Relaxed structures: NiO

Films of NiO with (110) faces were cut to different thicknesses. Each has the bulk's composition, and bare surfaces. The in-plane lattice was held at the bulk's, and all atoms relaxed.

NiO (Fm-3m), relaxed in LDA (Quantum ESPRESSO) (doubtful):
{"group": "Fm-3m", "cell": {"a": 4.048}, "sites": [["Ni", "4a", 0, 0, 0], ["O", "4b", 0, 0, 0.5]]}

The (110) surface of NiO (Fm-3m), 4.3 Å film, relaxed in LDA (Quantum ESPRESSO) (doubtful):
6
Lattice="2.8627 0 0 0 4.0484 0 0 0 15.863" pbc="T T F"
Ni 1.431 2.024 6.572
O 1.431 0 6.695
Ni 0 0 7.931
O 0 2.024 7.931
O 1.431 0 9.168
Ni 1.431 2.024 9.291

The (110) surface of NiO (Fm-3m), 5.7 Å film, relaxed in LDA (Quantum ESPRESSO) (doubtful):
8
Lattice="2.8627 0 0 0 4.0484 0 0 0 17.2944" pbc="T T F"
Ni 1.431 2.024 6.522
O 1.431 0 6.637
Ni 0 0 7.875
O 0 2.024 8.084
O 1.431 0 9.21
Ni 1.431 2.024 9.419
O 0 2.024 10.657
Ni 0 0 10.773

The (110) surface of NiO (Fm-3m), 7.2 Å film, relaxed in LDA (Quantum ESPRESSO) (doubtful):
10
Lattice="2.8627 0 0 0 4.0484 0 0 0 18.7259" pbc="T T F"
Ni 1.431 2.024 6.516
O 1.431 0 6.659
Ni 0 0 7.862
O 0 2.024 8.03
O 1.431 0 9.363
Ni 1.431 2.024 9.363
O 0 2.024 10.696
Ni 0 0 10.864
O 1.431 0 12.067
Ni 1.431 2.024 12.21

The (110) surface of NiO (Fm-3m), 8.6 Å film, relaxed in LDA (Quantum ESPRESSO) (doubtful):
12
Lattice="2.8627 0 0 0 4.0484 0 0 0 20.1574" pbc="T T F"
Ni 1.431 2.024 6.537
O 1.431 0 6.659
Ni 0 0 7.866
O 0 2.024 8.023
O 1.431 0 9.306
Ni 1.431 2.024 9.353
Ni 0 0 10.804
O 0 2.024 10.852
O 1.431 0 12.135
Ni 1.431 2.024 12.291
O 0 2.024 13.499
Ni 0 0 13.62
